Orthorhombic InAl3AsBi3 from first principles

InAl3AsBi3 was modelled from InAl3AsSb3 (Amm2; itself made from AlSb by substitution) by replacing Sb by Bi.

The geometry is from r2SCAN (our DFT code, 500 eV cutoff) under symmetry constraints. Values from PBEsol (our DFT code) follow a separate relaxation.

Computing times, on virtual CPUs of a shared AMD EPYC server
Method | k-points | One run
r2SCAN (our DFT code) | 6×4×4 | 90 s on 1 CPU
PBEsol (our DFT code) | 6×4×4 | 49 s on 1 CPU
r2SCAN+D3(BJ) (our DFT code) | 6×4×4 | 58 s on 1 CPU
HLE17 (VASP) | 6×4×4 | not given
HSE06 (VASP) | 4×2×2 | not given
HISS+SOC (our DFT code) | 4×2×2 | 5.1 min on 2 CPUs
One run is the wall time to compute the 8-atom cell from scratch, at fixed geometry with those k-points, plus any analysis of its bands, orbitals and charges, which differs between methods.

For the thermal conductivity, force constants were fitted to randomly displaced supercells, with k-meshes of their own, for the phonons' Boltzmann equation with three-phonon, four-phonon and isotope scattering. The crystal is perfect, ordered and at its 0 K volume, and conduction and scattering by electrons are left out. With r2SCAN or PBEsol, half of about 90 measured crystals came within a fifth and nine in ten within a factor of 2, not counting the softest and most anharmonic, for which no value is given. Where a gap was too narrow for Born charges, long-range dipole forces are left out, which in tests changed a value by up to about 10%. A random alloy can conduct several times less than an ordered one, and tens of times less if its masses differ widely. A learned potential lacks long-range dipole forces, and is typically 10 to 25% from DFT. A review of the runs doubts the band gap from HISS+SOC (our DFT code), as the k-points may have missed a band edge, or a crossing of bands.

The crystal is orthorhombic (Amm2). Its primitive cell in JSON:
{"lattice_angstrom": [[4.4675, 0.0, 0.0], [0.0, 4.4338, 6.2981], [0.0, -4.4338, 6.2981]], "species": ["Al", "Al", "Al", "As", "In", "Bi", "Bi", "Bi"], "fractional": [[0.5, 0.4778, 0.01], [0.0, 0.5016, 0.5016], [0.5, 0.01, 0.4778], [0.5, 0.1326, 0.1326], [0.0, 0.011, 0.011], [0.0, 0.6115, 0.1285], [0.0, 0.1285, 0.6115], [0.5, 0.627, 0.627]]}

At 0 K, r2SCAN finds no imaginary vibration at the zone centre.

Method | Formation energy (eV/atom) | Volume per atom (Å³) | Mean lattice thermal conductivity at 300 K (W/(m K))
r2SCAN | −0.117 | 31.19 | 12.4
PBEsol | 0.015 | 30.91 | 8.2

It has no band gap in r2SCAN.